Relaxed structures: CsRb3Gd4Se8

In CsRb3Gd4Se8, every Se atom was replaced by O, S or Te. Each began in the structure of CsRb3Gd4Se8, and the atoms and the lattice relaxed within its symmetry.

CsRb3Gd4Se8 (R-3m), spin-polarized, relaxed in HSE06:
{"group": "R-3m", "cell": {"a": 8.563, "c": 24.22}, "sites": [["Cs", "3a", 0, 0, 0], ["Gd", "3b", 0, 0, 0.5], ["Gd", "9d", 0, 0.5, 0.5], ["Rb", "9e", 0, 0.5, 0], ["Se", "6c", 0, 0, 0.2321], ["Se", "18h", 0.0015, 0.5008, 0.2311]]}

CsRb3Gd4Se8 (R-3m), spin-polarized, relaxed in HSE12:
{"group": "R-3m", "cell": {"a": 8.558, "c": 24.202}, "sites": [["Cs", "3a", 0, 0, 0], ["Gd", "3b", 0, 0, 0.5], ["Gd", "9d", 0, 0.5, 0.5], ["Rb", "9e", 0, 0.5, 0], ["Se", "6c", 0, 0, 0.2321], ["Se", "18h", 0.0015, 0.5008, 0.2312]]}

CsRb3Gd4O8 (R-3m), spin-polarized, relaxed in r2SCAN:
{"group": "R-3m", "cell": {"a": 7.105, "c": 19.876}, "sites": [["Cs", "3a", 0, 0, 0], ["Gd", "3b", 0, 0, 0.5], ["Gd", "9d", 0, 0.5, 0.5], ["O", "6c", 0, 0, 0.2259], ["O", "18h", 0.001, 0.5005, 0.2246], ["Rb", "9e", 0, 0.5, 0]]}

CsRb3Gd4O8 (R-3m), spin-polarized, relaxed in HSE06:
{"group": "R-3m", "cell": {"a": 7.114, "c": 19.877}, "sites": [["Cs", "3a", 0, 0, 0], ["Gd", "3b", 0, 0, 0.5], ["Gd", "9d", 0, 0.5, 0.5], ["O", "6c", 0, 0, 0.2256], ["O", "18h", 0.0008, 0.5004, 0.2244], ["Rb", "9e", 0, 0.5, 0]]}

CsRb3Gd4O8 (R-3m), spin-polarized, relaxed in HSE12:
{"group": "R-3m", "cell": {"a": 7.106, "c": 19.837}, "sites": [["Cs", "3a", 0, 0, 0], ["Gd", "3b", 0, 0, 0.5], ["Gd", "9d", 0, 0.5, 0.5], ["O", "6c", 0, 0, 0.2257], ["O", "18h", 0.0009, 0.5004, 0.2245], ["Rb", "9e", 0, 0.5, 0]]}

CsRb3Gd4S8 (R-3m), spin-polarized, relaxed in r2SCAN:
{"group": "R-3m", "cell": {"a": 8.24, "c": 23.333}, "sites": [["Cs", "3a", 0, 0, 0], ["Gd", "3b", 0, 0, 0.5], ["Gd", "9d", 0, 0.5, 0.5], ["Rb", "9e", 0, 0.5, 0], ["S", "6c", 0, 0, 0.231], ["S", "18h", 0.0016, 0.5008, 0.2299]]}

CsRb3Gd4S8 (R-3m), spin-polarized, relaxed in HSE06:
{"group": "R-3m", "cell": {"a": 8.251, "c": 23.306}, "sites": [["Cs", "3a", 0, 0, 0], ["Gd", "3b", 0, 0, 0.5], ["Gd", "9d", 0, 0.5, 0.5], ["Rb", "9e", 0, 0.5, 0], ["S", "6c", 0, 0, 0.2309], ["S", "18h", 0.0014, 0.5007, 0.2299]]}

CsRb3Gd4S8 (R-3m), spin-polarized, relaxed in HSE12:
{"group": "R-3m", "cell": {"a": 8.246, "c": 23.286}, "sites": [["Cs", "3a", 0, 0, 0], ["Gd", "3b", 0, 0, 0.5], ["Gd", "9d", 0, 0.5, 0.5], ["Rb", "9e", 0, 0.5, 0], ["S", "6c", 0, 0, 0.231], ["S", "18h", 0.0015, 0.5007, 0.23]]}

CsRb3Gd4Te8 (R-3m), spin-polarized, relaxed in r2SCAN:
{"group": "R-3m", "cell": {"a": 9.135, "c": 25.857}, "sites": [["Cs", "3a", 0, 0, 0], ["Gd", "3b", 0, 0, 0.5], ["Gd", "9d", 0, 0.5, 0.5], ["Rb", "9e", 0, 0.5, 0], ["Te", "6c", 0, 0, 0.2335], ["Te", "18h", 0.0018, 0.5009, 0.2326]]}

CsRb3Gd4Te8 (R-3m), spin-polarized, relaxed in HSE06:
{"group": "R-3m", "cell": {"a": 9.128, "c": 25.871}, "sites": [["Cs", "3a", 0, 0, 0], ["Gd", "3b", 0, 0, 0.5], ["Gd", "9d", 0, 0.5, 0.5], ["Rb", "9e", 0, 0.5, 0], ["Te", "6c", 0, 0, 0.2333], ["Te", "18h", 0.0016, 0.5008, 0.2326]]}

CsRb3Gd4Te8 (R-3m), spin-polarized, relaxed in HSE12:
{"group": "R-3m", "cell": {"a": 9.125, "c": 25.857}, "sites": [["Cs", "3a", 0, 0, 0], ["Gd", "3b", 0, 0, 0.5], ["Gd", "9d", 0, 0.5, 0.5], ["Rb", "9e", 0, 0.5, 0], ["Te", "6c", 0, 0, 0.2334], ["Te", "18h", 0.0016, 0.5008, 0.2326]]}

CsRb3Gd4S8 (R-3m), held on the lattice of CsRb3Gd4Se8, spin-polarized, relaxed in PBEsol:
{"group": "R-3m", "cell": {"a": 8.443, "c": 23.873}, "sites": [["Cs", "3a", 0, 0, 0], ["Gd", "3b", 0, 0, 0.5], ["Gd", "9d", 0, 0.5, 0.5], ["Rb", "9e", 0, 0.5, 0], ["S", "6c", 0, 0, 0.2279], ["S", "18h", 0.0008, 0.5004, 0.2271]]}

CsRb3Gd4S8 (R-3m), held on the lattice of CsRb3Gd4Se8, spin-polarized, relaxed in r2SCAN:
{"group": "R-3m", "cell": {"a": 8.552, "c": 24.21}, "sites": [["Cs", "3a", 0, 0, 0], ["Gd", "3b", 0, 0, 0.5], ["Gd", "9d", 0, 0.5, 0.5], ["Rb", "9e", 0, 0.5, 0], ["S", "6c", 0, 0, 0.2278], ["S", "18h", 0.001, 0.5005, 0.2269]]}

CsRb3Gd4S8 (R-3m), held on the lattice of CsRb3Gd4Se8, spin-polarized, relaxed in HSE06:
{"group": "R-3m", "cell": {"a": 8.564, "c": 24.224}, "sites": [["Cs", "3a", 0, 0, 0], ["Gd", "3b", 0, 0, 0.5], ["Gd", "9d", 0, 0.5, 0.5], ["Rb", "9e", 0, 0.5, 0], ["S", "6c", 0, 0, 0.2276], ["S", "18h", 0.0009, 0.5005, 0.2268]]}

CsRb3Gd4S8 (R-3m), held on the lattice of CsRb3Gd4Se8, spin-polarized, relaxed in HSE12:
{"group": "R-3m", "cell": {"a": 8.559, "c": 24.206}, "sites": [["Cs", "3a", 0, 0, 0], ["Gd", "3b", 0, 0, 0.5], ["Gd", "9d", 0, 0.5, 0.5], ["Rb", "9e", 0, 0.5, 0], ["S", "6c", 0, 0, 0.2276], ["S", "18h", 0.0009, 0.5005, 0.2268]]}
